Relaxed structures: HfZrTi2O8

In HfZrTi2O8, every Ti atom was replaced by Si, Ge or Nb. Each began in the structure of HfZrTi2O8, and the atoms and the lattice relaxed within its symmetry.

HfZrTi2O8 (Pmm2), unstable to distortion according to a learned potential, relaxed in PBEsol (VASP):
{"group": "Pmm2", "cell": {"a": 3.457, "b": 3.493, "c": 10.256}, "sites": [["Hf", "1a", 0, 0, 0.4949], ["O", "1b", 0, 0.5, 0.1611], ["O", "1b", 0, 0.5, 0.3984], ["O", "1b", 0, 0.5, 0.6519], ["O", "1b", 0, 0.5, 0.9179], ["O", "1c", 0.5, 0, 0.0899], ["O", "1c", 0.5, 0, 0.3335], ["O", "1c", 0.5, 0, 0.5947], ["O", "1c", 0.5, 0, 0.8526], ["Ti", "1a", 0, 0, 0.004], ["Ti", "1d", 0.5, 0.5, 0.2471], ["Zr", "1d", 0.5, 0.5, 0.754]]}

HfZrSi2O8 (Pmm2), unstable to distortion according to a learned potential, relaxed in PBEsol (VASP):
{"group": "Pmm2", "cell": {"a": 2.993, "b": 3.627, "c": 12.197}, "sites": [["Hf", "1a", 0, 0, 0.4608], ["O", "1b", 0, 0.5, 0.1984], ["O", "1b", 0, 0.5, 0.3939], ["O", "1b", 0, 0.5, 0.6883], ["O", "1b", 0, 0.5, 0.937], ["O", "1c", 0.5, 0, 0.053], ["O", "1c", 0.5, 0, 0.3146], ["O", "1c", 0.5, 0, 0.5583], ["O", "1c", 0.5, 0, 0.8575], ["Si", "1a", 0, 0, 0.9839], ["Si", "1d", 0.5, 0.5, 0.267], ["Zr", "1d", 0.5, 0.5, 0.7873]]}

HfZrGe2O8 (Pmm2), held on the lattice of HfZrTi2O8, relaxed in PBEsol (VASP):
{"group": "Pmm2", "cell": {"a": 3.456, "b": 3.493, "c": 10.257}, "sites": [["Ge", "1a", 0, 0, 0.0028], ["Ge", "1d", 0.5, 0.5, 0.249], ["Hf", "1a", 0, 0, 0.4971], ["O", "1b", 0, 0.5, 0.1656], ["O", "1b", 0, 0.5, 0.4036], ["O", "1b", 0, 0.5, 0.6525], ["O", "1b", 0, 0.5, 0.9197], ["O", "1c", 0.5, 0, 0.0852], ["O", "1c", 0.5, 0, 0.3318], ["O", "1c", 0.5, 0, 0.5939], ["O", "1c", 0.5, 0, 0.847], ["Zr", "1d", 0.5, 0.5, 0.7519]]}
